Relaxed structures: Ti2WMoSi4

In Ti2WMoSi4, a fraction x of the Mo atoms was replaced by Nb. Every composition used one cell of 16 atoms with 2 of these sites, and the atoms and the lattice relaxed.

Ti2WMoSi4 (Pmm2), relaxed in vdW-DF-C09 (SIESTA):
{"group": "Pmm2", "cell": {"a": 3.097, "b": 7.918, "c": 4.757}, "sites": [["Mo", "1d", 0.5, 0.5, 0.4786], ["Si", "2g", 0, 0.2556, 0.6204], ["Si", "2h", 0.5, 0.2455, 0.1212], ["Ti", "1b", 0, 0.5, 0.9843], ["Ti", "1c", 0.5, 0, 0.4827], ["W", "1a", 0, 0, 0.9773]]}

Ti4W2NbMoSi8 (Amm2), relaxed in PBE (GPAW):
{"group": "Amm2", "cell": {"a": 7.959, "b": 6.315, "c": 9.552}, "sites": [["Mo", "2b", 0.5, 0, 0.5125], ["Nb", "2b", 0.5, 0, 0.0053], ["Si", "4c", 0.243, 0, 0.1873], ["Si", "4c", 0.2469, 0, 0.6965], ["Si", "8f", 0.2531, 0.2424, 0.4398], ["Ti", "2a", 0, 0, 0.0058], ["Ti", "2a", 0, 0, 0.5106], ["Ti", "4e", 0.5, 0.2469, 0.2563], ["W", "4d", 0, 0.2487, 0.2603]]}

Ti4W2NbMoSi8 (Amm2), relaxed in vdW-DF-C09 (SIESTA):
{"group": "Amm2", "cell": {"a": 7.963, "b": 6.284, "c": 9.432}, "sites": [["Mo", "2b", 0.5, 0, 0.5115], ["Nb", "2b", 0.5, 0, 0.0038], ["Si", "4c", 0.2436, 0, 0.1872], ["Si", "4c", 0.2473, 0, 0.6981], ["Si", "8f", 0.2526, 0.242, 0.441], ["Ti", "2a", 0, 0, 0.0048], ["Ti", "2a", 0, 0, 0.51], ["Ti", "4e", 0.5, 0.2465, 0.2554], ["W", "4d", 0, 0.2484, 0.2592]]}

Ti2WNbSi4 (Pmm2), relaxed in r2SCAN (VASP):
{"group": "Pmm2", "cell": {"a": 3.276, "b": 7.828, "c": 4.67}, "sites": [["Nb", "1d", 0.5, 0.5, 0.4987], ["Si", "2g", 0, 0.2483, 0.6126], ["Si", "2h", 0.5, 0.246, 0.0982], ["Ti", "1b", 0, 0.5, 0.0006], ["Ti", "1c", 0.5, 0, 0.493], ["W", "1a", 0, 0, 0.992]]}

Ti2WNbSi4 (Pmm2), relaxed in PBE (GPAW):
{"group": "Pmm2", "cell": {"a": 3.204, "b": 7.978, "c": 4.754}, "sites": [["Nb", "1d", 0.5, 0.5, 0.4874], ["Si", "2g", 0, 0.2495, 0.6194], ["Si", "2h", 0.5, 0.2449, 0.1097], ["Ti", "1b", 0, 0.5, 0.9911], ["Ti", "1c", 0.5, 0, 0.4854], ["W", "1a", 0, 0, 0.9837]]}

Ti2WNbSi4 (Pmm2), relaxed in vdW-DF-C09 (SIESTA):
{"group": "Pmm2", "cell": {"a": 3.193, "b": 7.974, "c": 4.691}, "sites": [["Nb", "1d", 0.5, 0.5, 0.4907], ["Si", "2g", 0, 0.2492, 0.6154], ["Si", "2h", 0.5, 0.2455, 0.1079], ["Ti", "1b", 0, 0.5, 0.9935], ["Ti", "1c", 0.5, 0, 0.4884], ["W", "1a", 0, 0, 0.9869]]}
